Relaxed structures: Ge2SSe

One point defect at a time was put into Ge2SSe: Ge vacancy (site 5 of 6); S-on-Se antisite (site 1 of 3); Se vacancy (site 3 of 3). The perfect cell has 48 atoms. Its lattice was held, and the atoms relaxed.

Ge2SSe (P3m1), relaxed in PBEsol:
{"group": "P3m1", "cell": {"a": 3.84, "c": 19.347}, "sites": [["Ge", "1a", 0, 0, 0.4879], ["Ge", "1a", 0, 0, 0.9951], ["Ge", "1b", "1/3", "2/3", 0.1547], ["Ge", "1b", "1/3", "2/3", 0.6611], ["Ge", "1c", "2/3", "1/3", 0.3285], ["Ge", "1c", "2/3", "1/3", 0.8351], ["S", "1b", "1/3", "2/3", 0.4212], ["S", "1b", "1/3", "2/3", 0.9282], ["S", "1c", "2/3", "1/3", 0.0878], ["Se", "1a", 0, 0, 0.2536], ["Se", "1a", 0, 0, 0.7603], ["Se", "1c", "2/3", "1/3", 0.5864]]}

A neutral Ge vacancy (site 5 of 6) in Ge2SSe (P3m1), 48-atom cell, relaxed in PBEsol:
{"group": "P3m1", "cell": {"a": 7.68, "c": 19.347}, "sites": [["Ge", "1a", 0, 0, 0.1592], ["Ge", "1b", "1/3", "2/3", 0.5062], ["Ge", "1b", "1/3", "2/3", 0.9957], ["Ge", "1c", "2/3", "1/3", 0.3373], ["Ge", "1c", "2/3", "1/3", 0.8318], ["Ge", "3d", 0.0007, 0.5003, 0.156], ["Ge", "3d", 0.0064, 0.5032, 0.6574], ["Ge", "3d", 0.1644, 0.3287, 0.8323], ["Ge", "3d", 0.166, 0.3321, 0.3292], ["Ge", "3d", 0.335, 0.1675, 0.9951], ["Ge", "3d", 0.3362, 0.1681, 0.4875], ["S", "1a", 0, 0, 0.4199], ["S", "1a", 0, 0, 0.927], ["S", "1c", "2/3", "1/3", 0.0874], ["S", "3d", 0.0011, 0.5005, 0.9287], ["S", "3d", 0.167, 0.3341, 0.0887], ["S", "3d", 0.5054, 0.0108, 0.4197], ["Se", "1b", "1/3", "2/3", 0.2535], ["Se", "1b", "1/3", "2/3", 0.7591], ["Se", "1c", "2/3", "1/3", 0.585], ["Se", "3d", 0.166, 0.3319, 0.5852], ["Se", "3d", 0.3323, 0.1662, 0.2538], ["Se", "3d", 0.3327, 0.1663, 0.7587]]}

A neutral S-on-Se antisite (site 1 of 3) in Ge2SSe (P3m1), 48-atom cell, relaxed in PBEsol:
{"group": "P3m1", "cell": {"a": 7.68, "c": 19.347}, "sites": [["Ge", "1a", 0, 0, 0.4876], ["Ge", "1a", 0, 0, 0.9957], ["Ge", "1b", "1/3", "2/3", 0.3278], ["Ge", "1b", "1/3", "2/3", 0.8353], ["Ge", "1c", "2/3", "1/3", 0.1547], ["Ge", "1c", "2/3", "1/3", 0.6609], ["Ge", "3d", 0.1665, 0.333, 0.1563], ["Ge", "3d", 0.1672, 0.3343, 0.6607], ["Ge", "3d", 0.3231, 0.1616, 0.3268], ["Ge", "3d", 0.3325, 0.1663, 0.8351], ["Ge", "3d", 0.5005, 0.0011, 0.9956], ["Ge", "3d", 0.5013, 0.0026, 0.4869], ["S", "1a", 0, 0, 0.2569], ["S", "1b", "1/3", "2/3", 0.0907], ["S", "1c", "2/3", "1/3", 0.4201], ["S", "1c", "2/3", "1/3", 0.9289], ["S", "3d", 0.1659, 0.3318, 0.4205], ["S", "3d", 0.1667, 0.3335, 0.9286], ["S", "3d", 0.3333, 0.1667, 0.0884], ["Se", "1a", 0, 0, 0.7603], ["Se", "1b", "1/3", "2/3", 0.5861], ["Se", "3d", 0.0001, 0.5, 0.7603], ["Se", "3d", 0.0004, 0.5002, 0.2534], ["Se", "3d", 0.3337, 0.1669, 0.5859]]}

A neutral Se vacancy (site 3 of 3) in Ge2SSe (P3m1), 48-atom cell, relaxed in PBEsol:
47
Lattice="7.6804 0 0 -3.8402 6.6514 0 0 0 19.347" pbc="T T T"
S 2.02 1.068 1.586
S 3.927 4.372 1.586
S 5.75 1.117 1.67
S -0.009 4.442 1.745
Ge 3.836 2.222 2.975
Ge -1.892 5.529 2.969
Ge -0.109 2.311 3.061
Ge 1.786 5.594 3.061
Se -1.87 3.297 4.844
Se 0.052 6.626 4.844
Se 1.951 3.31 4.894
Se -3.811 6.637 4.912
Ge 5.792 1.093 6.329
Ge 1.837 1.143 6.425
Ge 0.003 4.435 6.356
Ge 3.771 4.493 6.425
S 0.106 2.165 8.068
S 2.021 5.481 8.068
S 3.863 2.207 8.161
S -1.882 5.524 8.159
Ge 1.964 3.303 9.401
Ge -3.827 6.646 9.446
Ge 3.775 0.063 9.547
Ge 5.675 3.354 9.547
Se 1.995 1.065 11.277
Se 3.917 4.395 11.277
Se 5.809 1.083 11.37
Se 0.043 4.412 11.471
Ge 3.858 2.209 12.775
Ge -1.902 5.535 12.765
Ge -0.079 2.244 13.022
Ge 1.86 5.602 13.022
Se -1.859 3.263 14.659
Se 1.964 3.303 14.746
Se 0.087 6.633 14.659
Ge 5.953 1 16.123
Ge 0.002 4.436 16.074
Ge 1.481 1.005 16.154
Ge 3.713 4.87 16.154
S 0.108 2.129 17.842
S 2.052 5.497 17.842
S 3.79 2.249 17.945
S -1.963 5.57 17.914
Ge 7.674 0.006 19.24
Ge 1.968 3.3 19.21
Ge 3.707 0.15 19.287
Ge 5.566 3.37 19.287
